Relaxed structures: TaWMo3

In TaWMo3, one W atom in 5 was replaced by V, Zr or Nb. All runs used one cell of 25 atoms, in which the atoms and the lattice relaxed.

TaWMo3 (I4mm), relaxed in PBEsol:
{"group": "I4mm", "cell": {"a": 3.156, "c": 15.858}, "sites": [["Mo", "2a", 0, 0, 0.2029], ["Mo", "2a", 0, 0, 0.4006], ["Mo", "2a", 0, 0, 0.9968], ["Ta", "2a", 0, 0, 0.6001], ["W", "2a", 0, 0, 0.7997]]}

TaWMo3 (I4mm), relaxed in r2SCAN+SOC:
{"group": "I4mm", "cell": {"a": 3.175, "c": 15.963}, "sites": [["Mo", "2a", 0, 0, 0.2031], ["Mo", "2a", 0, 0, 0.4005], ["Mo", "2a", 0, 0, 0.9967], ["Ta", "2a", 0, 0, 0.6001], ["W", "2a", 0, 0, 0.7996]]}

TaWMo3 (I4mm), relaxed in HSE06:
{"group": "I4mm", "cell": {"a": 3.164, "c": 15.915}, "sites": [["Mo", "2a", 0, 0, 0.2035], ["Mo", "2a", 0, 0, 0.4008], ["Mo", "2a", 0, 0, 0.996], ["Ta", "2a", 0, 0, 0.6002], ["W", "2a", 0, 0, 0.7995]]}

V substituting for W in TaWMo3 (I4mm), 1 in 5, relaxed in r2SCAN:
{"group": "I4", "cell": {"a": 7.085, "c": 15.926}, "sites": [["Mo", "2a", 0, 0, 0.3994], ["Mo", "2a", 0, 0, 0.5968], ["Mo", "2a", 0, 0, 0.804], ["Mo", "8c", 0.0996, 0.2986, 0.8998], ["Mo", "8c", 0.0998, 0.2988, 0.0963], ["Mo", "8c", 0.0999, 0.3001, 0.3036], ["Ta", "2a", 0, 0, 0.1993], ["Ta", "8c", 0.0998, 0.3003, 0.6996], ["V", "2a", 0, 0, 0.0009], ["W", "8c", 0.101, 0.3007, 0.5005]]}

V substituting for W in TaWMo3 (I4mm), 1 in 5, relaxed in PBEsol:
{"group": "I4", "cell": {"a": 7.041, "c": 15.825}, "sites": [["Mo", "2a", 0, 0, 0.3995], ["Mo", "2a", 0, 0, 0.5971], ["Mo", "2a", 0, 0, 0.8038], ["Mo", "8c", 0.0995, 0.2984, 0.8999], ["Mo", "8c", 0.0997, 0.2986, 0.0966], ["Mo", "8c", 0.0999, 0.3001, 0.3034], ["Ta", "2a", 0, 0, 0.1994], ["Ta", "8c", 0.0997, 0.3003, 0.6997], ["V", "2a", 0, 0, 0.0007], ["W", "8c", 0.101, 0.3008, 0.5003]]}

V substituting for W in TaWMo3 (I4mm), 1 in 5, relaxed in r2SCAN+SOC:
{"group": "I4", "cell": {"a": 7.084, "c": 15.927}, "sites": [["Mo", "2a", 0, 0, 0.3994], ["Mo", "2a", 0, 0, 0.5969], ["Mo", "2a", 0, 0, 0.804], ["Mo", "8c", 0.0996, 0.2985, 0.8998], ["Mo", "8c", 0.0998, 0.2988, 0.0964], ["Mo", "8c", 0.0999, 0.3001, 0.3036], ["Ta", "2a", 0, 0, 0.1993], ["Ta", "8c", 0.0997, 0.3003, 0.6996], ["V", "2a", 0, 0, 0.0009], ["W", "8c", 0.1009, 0.3007, 0.5004]]}

V substituting for W in TaWMo3 (I4mm), 1 in 5, relaxed in HSE06:
{"group": "I4", "cell": {"a": 7.058, "c": 15.885}, "sites": [["Mo", "2a", 0, 0, 0.399], ["Mo", "2a", 0, 0, 0.5965], ["Mo", "2a", 0, 0, 0.8047], ["Mo", "8c", 0.0995, 0.2983, 0.8995], ["Mo", "8c", 0.0996, 0.2985, 0.0959], ["Mo", "8c", 0.1, 0.3001, 0.3043], ["Ta", "2a", 0, 0, 0.1993], ["Ta", "8c", 0.0998, 0.3003, 0.6996], ["V", "2a", 0, 0, 0.0012], ["W", "8c", 0.1009, 0.3006, 0.5006]]}

Zr substituting for W in TaWMo3 (I4mm), 1 in 5, relaxed in r2SCAN:
{"group": "I4", "cell": {"a": 7.131, "c": 15.997}, "sites": [["Mo", "2a", 0, 0, 0.3994], ["Mo", "2a", 0, 0, 0.5969], ["Mo", "2a", 0, 0, 0.8024], ["Mo", "8c", 0.0991, 0.3001, 0.3037], ["Mo", "8c", 0.1023, 0.304, 0.8978], ["Mo", "8c", 0.1025, 0.3042, 0.0984], ["Ta", "2a", 0, 0, 0.2005], ["Ta", "8c", 0.099, 0.3002, 0.6994], ["W", "8c", 0.0988, 0.2992, 0.5009], ["Zr", "2a", 0, 0, 0.0001]]}

Zr substituting for W in TaWMo3 (I4mm), 1 in 5, relaxed in PBEsol:
{"group": "I4", "cell": {"a": 7.085, "c": 15.896}, "sites": [["Mo", "2a", 0, 0, 0.3995], ["Mo", "2a", 0, 0, 0.5972], ["Mo", "2a", 0, 0, 0.8022], ["Mo", "8c", 0.0992, 0.3001, 0.3034], ["Mo", "8c", 0.102, 0.3036, 0.898], ["Mo", "8c", 0.1023, 0.3037, 0.0985], ["Ta", "2a", 0, 0, 0.2005], ["Ta", "8c", 0.0992, 0.3002, 0.6995], ["W", "8c", 0.0987, 0.2992, 0.5007], ["Zr", "2a", 0, 0, 0]]}

Zr substituting for W in TaWMo3 (I4mm), 1 in 5, relaxed in r2SCAN+SOC:
{"group": "I4", "cell": {"a": 7.129, "c": 16.0}, "sites": [["Mo", "2a", 0, 0, 0.3994], ["Mo", "2a", 0, 0, 0.5969], ["Mo", "2a", 0, 0, 0.8024], ["Mo", "8c", 0.0991, 0.3001, 0.3037], ["Mo", "8c", 0.1022, 0.3039, 0.8978], ["Mo", "8c", 0.1025, 0.3042, 0.0984], ["Ta", "2a", 0, 0, 0.2005], ["Ta", "8c", 0.099, 0.3002, 0.6994], ["W", "8c", 0.0987, 0.2992, 0.5008], ["Zr", "2a", 0, 0, 0.0001]]}

Zr substituting for W in TaWMo3 (I4mm), 1 in 5, relaxed in HSE06:
{"group": "I4", "cell": {"a": 7.105, "c": 15.954}, "sites": [["Mo", "2a", 0, 0, 0.399], ["Mo", "2a", 0, 0, 0.5965], ["Mo", "2a", 0, 0, 0.8031], ["Mo", "8c", 0.0989, 0.3001, 0.3044], ["Mo", "8c", 0.1023, 0.304, 0.8975], ["Mo", "8c", 0.1026, 0.3044, 0.0981], ["Ta", "2a", 0, 0, 0.2002], ["Ta", "8c", 0.0988, 0.3002, 0.6993], ["W", "8c", 0.099, 0.2992, 0.5011], ["Zr", "2a", 0, 0, 0.0003]]}

Nb substituting for W in TaWMo3 (I4mm), 1 in 5, relaxed in r2SCAN:
{"group": "I4", "cell": {"a": 7.112, "c": 15.977}, "sites": [["Mo", "2a", 0, 0, 0.2029], ["Mo", "2a", 0, 0, 0.7995], ["Mo", "2a", 0, 0, 0.9969], ["Mo", "8c", 0.0996, 0.3001, 0.7035], ["Mo", "8c", 0.1008, 0.3014, 0.2989], ["Mo", "8c", 0.101, 0.3015, 0.4974], ["Nb", "2a", 0, 0, 0.4004], ["Ta", "2a", 0, 0, 0.6002], ["Ta", "8c", 0.0995, 0.3002, 0.0996], ["W", "8c", 0.0992, 0.2997, 0.9006]]}

Nb substituting for W in TaWMo3 (I4mm), 1 in 5, relaxed in PBEsol:
{"group": "I4", "cell": {"a": 7.067, "c": 15.875}, "sites": [["Mo", "2a", 0, 0, 0.3995], ["Mo", "2a", 0, 0, 0.5971], ["Mo", "2a", 0, 0, 0.8026], ["Mo", "8c", 0.0997, 0.3001, 0.3033], ["Mo", "8c", 0.1007, 0.3011, 0.899], ["Mo", "8c", 0.1009, 0.3013, 0.0976], ["Nb", "2a", 0, 0, 0.0002], ["Ta", "2a", 0, 0, 0.2003], ["Ta", "8c", 0.0996, 0.3001, 0.6997], ["W", "8c", 0.0992, 0.2998, 0.5004]]}

Nb substituting for W in TaWMo3 (I4mm), 1 in 5, relaxed in r2SCAN+SOC:
{"group": "I4", "cell": {"a": 7.111, "c": 15.979}, "sites": [["Mo", "2a", 0, 0, 0.3995], ["Mo", "2a", 0, 0, 0.5969], ["Mo", "2a", 0, 0, 0.8028], ["Mo", "8c", 0.0996, 0.3001, 0.3035], ["Mo", "8c", 0.1008, 0.3013, 0.8989], ["Mo", "8c", 0.101, 0.3015, 0.0975], ["Nb", "2a", 0, 0, 0.0004], ["Ta", "2a", 0, 0, 0.2003], ["Ta", "8c", 0.0995, 0.3002, 0.6996], ["W", "8c", 0.0992, 0.2997, 0.5006]]}

Nb substituting for W in TaWMo3 (I4mm), 1 in 5, relaxed in HSE06:
{"group": "I4", "cell": {"a": 7.085, "c": 15.936}, "sites": [["Mo", "2a", 0, 0, 0.3991], ["Mo", "2a", 0, 0, 0.5965], ["Mo", "2a", 0, 0, 0.8036], ["Mo", "8c", 0.0996, 0.3001, 0.3042], ["Mo", "8c", 0.1008, 0.3013, 0.8985], ["Mo", "8c", 0.101, 0.3015, 0.097], ["Nb", "2a", 0, 0, 0.0006], ["Ta", "2a", 0, 0, 0.2001], ["Ta", "8c", 0.0994, 0.3002, 0.6995], ["W", "8c", 0.0994, 0.2998, 0.5008]]}
